Relaxed structures: ZrS2

In ZrS2, every S atom was replaced by O, Se or Te. Each began in the structure of ZrS2, and the atoms and the lattice relaxed within its symmetry.

ZrS2 (R-3m), relaxed in r2SCAN+D3(BJ) (VASP):
{"group": "R-3m", "cell": {"a": 3.672, "c": 35.403}, "sites": [["S", "6c", 0, 0, 0.2102], ["S", "6c", 0, 0, 0.3751], ["Zr", "6c", 0, 0, 0.0825]]}

ZrS2 (R-3m), relaxed in vdW-DF-C09 (SIESTA):
{"group": "R-3m", "cell": {"a": 3.63, "c": 34.639}, "sites": [["S", "6c", 0, 0, 0.2088], ["S", "6c", 0, 0, 0.3732], ["Zr", "6c", 0, 0, 0.0822]]}

ZrO2 (R-3m), relaxed in r2SCAN+D3(BJ) (VASP):
{"group": "R-3m", "cell": {"a": 3.417, "c": 22.347}, "sites": [["O", "6c", 0, 0, 0.1985], ["O", "6c", 0, 0, 0.3922], ["Zr", "6c", 0, 0, 0.0984]]}

ZrO2 (R-3m), relaxed in rev-vdW-DF2 (VASP):
{"group": "R-3m", "cell": {"a": 3.425, "c": 22.602}, "sites": [["O", "6c", 0, 0, 0.1981], ["O", "6c", 0, 0, 0.3928], ["Zr", "6c", 0, 0, 0.0988]]}

ZrSe2 (R-3m), relaxed in r2SCAN+D3(BJ) (VASP):
{"group": "R-3m", "cell": {"a": 3.787, "c": 37.499}, "sites": [["Se", "6c", 0, 0, 0.2093], ["Se", "6c", 0, 0, 0.3738], ["Zr", "6c", 0, 0, 0.0823]]}

ZrTe2 (R-3m), relaxed in r2SCAN+D3(BJ) (VASP):
{"group": "R-3m", "cell": {"a": 3.983, "c": 41.098}, "sites": [["Te", "6c", 0, 0, 0.2082], ["Te", "6c", 0, 0, 0.3722], ["Zr", "6c", 0, 0, 0.0819]]}

ZrTe2 (R-3m), relaxed in rev-vdW-DF2 (VASP):
{"group": "R-3m", "cell": {"a": 3.931, "c": 40.856}, "sites": [["Te", "6c", 0, 0, 0.2073], ["Te", "6c", 0, 0, 0.3706], ["Zr", "6c", 0, 0, 0.0816]]}

ZrTe2 (R-3m), relaxed in vdW-DF-C09 (SIESTA):
{"group": "R-3m", "cell": {"a": 3.918, "c": 40.369}, "sites": [["Te", "6c", 0, 0, 0.2067], ["Te", "6c", 0, 0, 0.3702], ["Zr", "6c", 0, 0, 0.0817]]}

ZrSe2 (R-3m), held on the lattice of ZrS2, relaxed in r2SCAN+D3(BJ) (VASP):
{"group": "R-3m", "cell": {"a": 3.672, "c": 35.406}, "sites": [["Se", "6c", 0, 0, 0.206], ["Se", "6c", 0, 0, 0.3707], ["Zr", "6c", 0, 0, 0.0824]]}

ZrSe2 (R-3m), held on the lattice of ZrS2, relaxed in rev-vdW-DF2 (VASP):
{"group": "R-3m", "cell": {"a": 3.657, "c": 35.287}, "sites": [["Se", "6c", 0, 0, 0.2051], ["Se", "6c", 0, 0, 0.3698], ["Zr", "6c", 0, 0, 0.0824]]}
